Relaxed structures: YSi2

In YSi2, one Si atom in 20 was replaced by Pd, Cd or Pt. All runs used one cell of 30 atoms, in which the atoms and the lattice relaxed.

YSi2 (I41/amd), relaxed in r2SCAN+D3(BJ)-ATM:
{"group": "I4_1/amd", "origin": 2, "cell": {"a": 3.974, "c": 14.367}, "sites": [["Si", "8e", 0, 0.25, 0.2926], ["Y", "4a", 0, 0.25, 0.875]]}

Pd substituting for Si in YSi2 (I41/amd), 1 in 20, relaxed in r2SCAN:
30
Lattice="4.0573 -8.1518 0 -8.1227 -4.0799 0 2.0327 6.1158 -6.9532" pbc="T T T"
Y -0.034 -4.121 -6.948
Y -4.061 -0.002 -6.927
Y -0.029 0.049 -6.934
Y 4.093 0.046 -6.948
Y 0.031 4.028 -6.934
Si -2.052 -6.124 -5.802
Si -2.012 -2.031 -5.802
Si 2.029 -2.038 -5.791
Si 2.033 2.006 -5.777
Si -2.031 2.071 -5.777
Si -2.032 -4.077 -4.666
Si 2.033 -4.048 -4.624
Si -6.114 -0.015 -4.646
Si -2.007 0.012 -4.646
Si 2.026 -0.027 -4.624
Y -4.049 -6.106 -3.472
Y -0.008 -6.062 -3.515
Y -4.056 -2.093 -3.515
Y -0.015 -2.049 -3.472
Y 0.001 2.038 -3.466
Si -1.981 -8.158 -2.329
Si -6.111 -4.083 -2.3
Si -2.032 -4.077 -2.312
Si 2.047 -4.072 -2.3
Si -2.083 0.003 -2.329
Si -4.026 -8.142 -1.177
Si -4.069 -4.055 -1.161
Si 0.005 -4.1 -1.161
Si -0.038 -0.013 -1.177
Pd -0.003 -8.153 -1.148

Pd substituting for Si in YSi2 (I41/amd), 1 in 20, relaxed in PBEsol:
30
Lattice="3.9577 -7.981 0 -7.9178 -3.9917 0 1.98 5.9863 -7.0891" pbc="T T T"
Y -0.033 -4.028 -7.083
Y -3.959 0 -7.068
Y -0.034 0.043 -7.05
Y 3.991 0.038 -7.083
Y 0.035 3.948 -7.05
Si -2.001 -5.996 -5.928
Si -1.959 -1.986 -5.928
Si 1.979 -1.995 -5.946
Si -1.987 2.01 -5.892
Si 1.987 1.98 -5.892
Si -1.98 -3.991 -4.748
Si 1.985 -3.97 -4.725
Si -5.96 -0.007 -4.699
Si -1.957 0.006 -4.699
Si 1.973 -0.02 -4.725
Y -0.008 -5.951 -3.591
Y -3.951 -2.031 -3.591
Y -3.954 -5.977 -3.547
Y -0.005 -2.005 -3.547
Y 0 1.995 -3.526
Si -1.957 -7.979 -2.369
Si -5.923 -3.992 -2.39
Si -1.98 -3.991 -2.385
Si 1.963 -3.99 -2.39
Si -2.002 -0.003 -2.369
Si -3.964 -7.957 -1.182
Pd -0.001 -7.981 -1.169
Si -3.953 -3.96 -1.152
Si -0.007 -4.022 -1.152
Si 0.005 -0.024 -1.182

Pd substituting for Si in YSi2 (I41/amd), 1 in 20, relaxed in r2SCAN+D3(BJ)-ATM:
30
Lattice="4.0275 -8.0859 0 -8.0615 -4.0462 0 2.017 6.0661 -6.9658" pbc="T T T"
Y -0.033 -4.087 -6.962
Y 4.061 0.045 -6.962
Y -4.03 -0.001 -6.938
Y -0.031 0.047 -6.942
Y 0.032 3.997 -6.942
Si -2.037 -6.074 -5.817
Si -1.996 -2.014 -5.817
Si 2.014 -2.021 -5.808
Si -2.017 2.05 -5.79
Si 2.018 1.994 -5.79
Si -2.016 -4.044 -4.671
Si 2.019 -4.02 -4.633
Si -6.068 -0.013 -4.646
Si -1.993 0.01 -4.646
Si 2.009 -0.023 -4.633
Y -4.021 -6.057 -3.48
Y -0.008 -6.018 -3.523
Y -4.025 -2.071 -3.523
Y -0.012 -2.032 -3.48
Y 0.001 2.022 -3.47
Si -1.976 -8.091 -2.332
Si -6.055 -4.05 -2.312
Si -2.016 -4.044 -2.322
Si 2.022 -4.039 -2.312
Si -2.057 0.003 -2.332
Si -4.007 -8.074 -1.176
Pd -0.003 -8.087 -1.151
Si 0.001 -4.068 -1.158
Si -4.034 -4.021 -1.158
Si -0.025 -0.014 -1.176

Pd substituting for Si in YSi2 (I41/amd), 1 in 20, relaxed in HSE06:
30
Lattice="4.0599 -8.1661 0 -8.1288 -4.0876 0 2.0345 6.1268 -6.8923" pbc="T T T"
Y -0.037 -4.128 -6.884
Y -4.063 -0.002 -6.865
Y 4.099 0.046 -6.884
Y -0.03 0.052 -6.882
Y 0.032 4.032 -6.882
Si -2.053 -6.138 -5.746
Si -2.014 -2.032 -5.746
Si 2.031 -2.041 -5.731
Si 2.033 1.998 -5.723
Si -2.031 2.086 -5.723
Si -2.034 -4.085 -4.632
Si 2.035 -4.048 -4.577
Si -6.121 -0.022 -4.62
Si -2.006 0.019 -4.62
Si 2.027 -0.034 -4.577
Y -0.007 -6.068 -3.486
Y -4.061 -2.102 -3.486
Y -4.05 -6.116 -3.438
Y -0.017 -2.054 -3.438
Y 0.001 2.042 -3.436
Si -1.969 -8.172 -2.314
Si -6.127 -4.088 -2.268
Si -2.034 -4.085 -2.289
Si 2.06 -4.082 -2.268
Si -2.098 0.003 -2.314
Si -4.015 -8.158 -1.17
Si -4.076 -4.059 -1.156
Si 0.009 -4.111 -1.156
Si -0.052 -0.012 -1.17
Pd -0.004 -8.168 -1.135

Cd substituting for Si in YSi2 (I41/amd), 1 in 20, relaxed in r2SCAN:
30
Lattice="3.9985 -8.0469 0 -7.9919 -4.0209 0 1.9967 6.0339 -7.2585" pbc="T T T"
Y -0.059 -4.07 -7.209
Y 4.057 0.046 -7.209
Y -0.069 0.06 -7.193
Y 0.068 3.963 -7.193
Si -2.014 2.018 -6.064
Si 2.013 2.005 -6.064
Si -2.008 -6.034 -6.043
Si -1.987 -2.011 -6.043
Si 1.999 -2.012 -5.979
Si -1.997 -4.022 -4.825
Si 2.009 -4.046 -4.833
Si -5.981 -0.005 -4.843
Si -2.012 0.007 -4.843
Si 1.989 0.022 -4.833
Y -0.004 -5.993 -3.707
Y -3.991 -2.052 -3.707
Y -4.001 -6.016 -3.641
Y 0.006 -2.029 -3.641
Y -0.001 2.011 -3.65
Si -2.112 -8.04 -2.486
Si -5.986 -4.018 -2.458
Si 1.992 -4.027 -2.458
Si -1.882 -0.005 -2.486
Si -1.997 -4.022 -2.427
Si -4.031 -8.032 -1.157
Cd 0.002 -8.046 -1.214
Si 0.007 -4.073 -1.196
Si -4.001 -3.971 -1.196
Si 0.037 -0.013 -1.157
Y -5.993 -6.033 -0.009

Cd substituting for Si in YSi2 (I41/amd), 1 in 20, relaxed in PBEsol:
30
Lattice="3.95 -7.9315 0 -7.8964 -3.9639 0 1.9732 5.9477 -7.265" pbc="T T T"
Y -0.057 -4.003 -7.21
Y 4.006 0.037 -7.21
Y -0.065 0.054 -7.196
Y 0.064 3.911 -7.196
Si -1.983 -5.95 -6.055
Si -1.964 -1.98 -6.055
Si -1.991 1.99 -6.08
Si 1.991 1.976 -6.08
Si 1.975 -1.983 -6.008
Si -1.974 -3.965 -4.821
Si 1.982 -3.984 -4.83
Si -5.907 -0.008 -4.837
Si -1.99 0.01 -4.837
Si 1.967 0.018 -4.83
Y -0.003 -5.915 -3.708
Y -3.944 -2.015 -3.708
Y 0 1.983 -3.655
Y -3.955 -5.933 -3.648
Y 0.008 -1.997 -3.648
Si -2.085 -7.923 -2.488
Si -5.915 -3.958 -2.464
Si 1.968 -3.972 -2.464
Si -1.862 -0.007 -2.488
Si -1.974 -3.965 -2.438
Si -3.984 -7.918 -1.151
Cd 0.001 -7.931 -1.217
Si 0.005 -4.019 -1.192
Si -3.952 -3.911 -1.192
Si 0.036 -0.012 -1.151
Y -5.922 -5.947 -0.013

Cd substituting for Si in YSi2 (I41/amd), 1 in 20, relaxed in r2SCAN+D3(BJ)-ATM:
30
Lattice="3.9852 -7.9954 0 -7.9669 -3.996 0 1.9909 5.9957 -7.2342" pbc="T T T"
Y -0.059 -4.042 -7.187
Y 4.044 0.044 -7.187
Y -0.067 0.058 -7.17
Y 0.066 3.939 -7.17
Si -2.003 -5.996 -6.027
Si -1.98 -1.998 -6.027
Si 1.992 -1.999 -5.961
Si -2.008 2.005 -6.048
Si 2.008 1.993 -6.048
Si -1.991 -3.997 -4.806
Si 2.001 -4.021 -4.813
Si -5.964 -0.005 -4.823
Si -2.004 0.007 -4.823
Si 1.983 0.023 -4.813
Y -0.004 -5.958 -3.695
Y -3.978 -2.036 -3.695
Y -3.989 -5.978 -3.628
Y 0.006 -2.016 -3.628
Y 0 1.999 -3.635
Si -2.105 -7.988 -2.474
Si -1.878 -0.006 -2.474
Si -5.968 -3.993 -2.446
Si -1.991 -3.997 -2.417
Si 1.986 -4.001 -2.446
Si -4.019 -7.98 -1.157
Cd 0.001 -7.995 -1.21
Si 0.006 -4.05 -1.196
Si -3.989 -3.944 -1.196
Si 0.037 -0.014 -1.157
Y -5.975 -5.995 -0.009

Cd substituting for Si in YSi2 (I41/amd), 1 in 20, relaxed in HSE06:
30
Lattice="3.9775 -8.0088 0 -7.9516 -4.0027 0 1.9871 6.0057 -7.2902" pbc="T T T"
Y -0.061 -4.048 -7.233
Y 4.037 0.043 -7.233
Y -0.071 0.059 -7.214
Y 0.07 3.945 -7.214
Si -1.998 -6.008 -6.071
Si -1.976 -1.999 -6.071
Si -2.005 2.007 -6.092
Si 2.004 1.997 -6.092
Si 1.988 -2.002 -6.015
Si 1.998 -4.026 -4.855
Si -5.949 -0.007 -4.857
Si -2.003 0.008 -4.857
Si 1.979 0.022 -4.855
Si -1.987 -4.004 -4.848
Y -3.984 -5.989 -3.661
Y -0.005 -5.97 -3.73
Y -3.97 -2.037 -3.73
Y 0.009 -2.018 -3.661
Y 0 2.002 -3.67
Si -2.112 -8 -2.495
Si -5.949 -3.999 -2.477
Si 1.975 -4.009 -2.477
Si -1.863 -0.007 -2.495
Si -1.987 -4.004 -2.445
Si -4.023 -7.994 -1.157
Cd 0.001 -8.008 -1.223
Si 0.003 -4.059 -1.197
Si -3.978 -3.948 -1.197
Si 0.048 -0.013 -1.157
Y -5.963 -6.005 -0.01

Pt substituting for Si in YSi2 (I41/amd), 1 in 20, relaxed in r2SCAN:
30
Lattice="4.0555 -8.1907 0 -8.1215 -4.1005 0 2.033 6.1456 -6.929" pbc="T T T"
Y -4.06 -0.002 -6.896
Y -0.019 0.049 -6.913
Y 0.021 4.047 -6.913
Si -2.057 -6.154 -5.777
Si -2.007 -2.04 -5.777
Si 2.029 -2.047 -5.762
Si 2.034 2.011 -5.753
Si -2.032 2.085 -5.753
Si -2.032 -4.097 -4.659
Si 2.028 -4.067 -4.612
Si -6.115 -0.018 -4.638
Si -2.004 0.014 -4.638
Si 2.03 -0.027 -4.612
Y -4.047 -6.139 -3.459
Y -0.009 -6.088 -3.494
Y -4.055 -2.107 -3.494
Y -0.017 -2.056 -3.459
Y 0.001 2.048 -3.455
Si -1.981 -8.198 -2.326
Si -6.113 -4.103 -2.291
Si -2.032 -4.097 -2.306
Si 2.049 -4.092 -2.291
Si -2.083 0.003 -2.326
Si -4.024 -8.185 -1.172
Si -4.069 -4.093 -1.156
Si 0.005 -4.102 -1.156
Si -0.04 -0.01 -1.172
Pt -0.004 -8.193 -1.143
Y -2.058 -10.288 0
Y 2.049 -6.098 0

Pt substituting for Si in YSi2 (I41/amd), 1 in 20, relaxed in PBEsol:
30
Lattice="3.9519 -8.0048 0 -7.9051 -4.003 0 1.9766 6.0039 -7.087" pbc="T T T"
Y -0.026 -4.041 -7.085
Y -3.952 0 -7.058
Y 3.978 0.039 -7.085
Y -0.027 0.043 -7.049
Y 0.028 3.96 -7.049
Si -2.003 -6.014 -5.923
Si -1.95 -1.991 -5.923
Si 1.976 -2.001 -5.94
Si -1.985 2.019 -5.888
Si 1.985 1.984 -5.888
Si -1.976 -4.003 -4.753
Si 1.981 -3.982 -4.729
Si -5.953 -0.009 -4.701
Si -1.952 0.008 -4.701
Si 1.971 -0.021 -4.729
Y -0.008 -5.967 -3.584
Y -3.945 -2.039 -3.584
Y -3.949 -5.996 -3.546
Y -0.004 -2.009 -3.546
Y 0 2.001 -3.524
Si -1.961 -8.002 -2.374
Si -5.912 -4.003 -2.393
Si -1.976 -4.003 -2.386
Si 1.959 -4.002 -2.393
Si -1.992 -0.004 -2.374
Si -3.963 -7.981 -1.177
Pt -0.001 -8.005 -1.171
Si 0.01 -0.025 -1.177
Si -3.946 -3.987 -1.147
Si -0.007 -4.018 -1.147

Pt substituting for Si in YSi2 (I41/amd), 1 in 20, relaxed in r2SCAN+D3(BJ)-ATM:
30
Lattice="4.0264 -8.1202 0 -8.0609 -4.0641 0 2.0173 6.0921 -6.9446" pbc="T T T"
Y -4.03 -0.002 -6.909
Y -0.022 0.048 -6.925
Y 0.023 4.013 -6.925
Si -2.043 -6.101 -5.795
Si -1.99 -2.022 -5.795
Si 2.014 -2.03 -5.783
Si 2.02 1.998 -5.77
Si -2.018 2.063 -5.77
Si -2.016 -4.062 -4.666
Si 2.015 -4.036 -4.623
Si -6.07 -0.016 -4.638
Si -1.989 0.013 -4.638
Si 2.013 -0.023 -4.623
Y -4.019 -6.086 -3.468
Y -0.01 -6.04 -3.504
Y -4.023 -2.084 -3.504
Y -0.013 -2.038 -3.468
Y 0.001 2.03 -3.46
Si -1.977 -8.127 -2.33
Si -6.057 -4.068 -2.304
Si -2.016 -4.062 -2.316
Si 2.024 -4.055 -2.304
Si -2.056 0.003 -2.33
Si -4.006 -8.111 -1.17
Si -4.035 -4.057 -1.154
Si 0.002 -4.067 -1.154
Si -0.027 -0.012 -1.17
Pt -0.003 -8.122 -1.147
Y -2.042 -10.198 0
Y 2.035 -6.045 0

Pt substituting for Si in YSi2 (I41/amd), 1 in 20, relaxed in HSE06:
30
Lattice="4.0789 -8.2728 0 -8.1748 -4.1448 0 2.048 6.2088 -6.7928" pbc="T T T"
Y -0.023 -4.175 -6.778
Y -4.086 -0.003 -6.768
Y -0.007 0.05 -6.791
Y 4.106 0.04 -6.778
Y 0.011 4.088 -6.791
Si -2.075 -6.21 -5.647
Si -2.018 -2.069 -5.647
Si 2.041 -2.067 -5.621
Si 2.043 2.023 -5.627
Si -2.039 2.115 -5.627
Si -2.046 -4.14 -4.569
Si -6.16 -0.019 -4.582
Si -2.012 0.013 -4.582
Si 2.042 -4.099 -4.524
Si 2.04 -0.036 -4.524
Y -4.079 -6.195 -3.381
Y -0.006 -6.147 -3.431
Y -4.086 -2.133 -3.431
Y -0.014 -2.084 -3.381
Y 0.002 2.069 -3.395
Si -1.973 -8.281 -2.29
Si -2.12 0.002 -2.29
Si -6.181 -4.132 -2.225
Si -2.046 -4.14 -2.24
Si 2.089 -4.148 -2.225
Si -4.02 -8.279 -1.158
Si -0.073 -0.001 -1.158
Pt -0.007 -8.276 -1.119
Si 0.018 -4.153 -1.146
Si -4.111 -4.127 -1.146
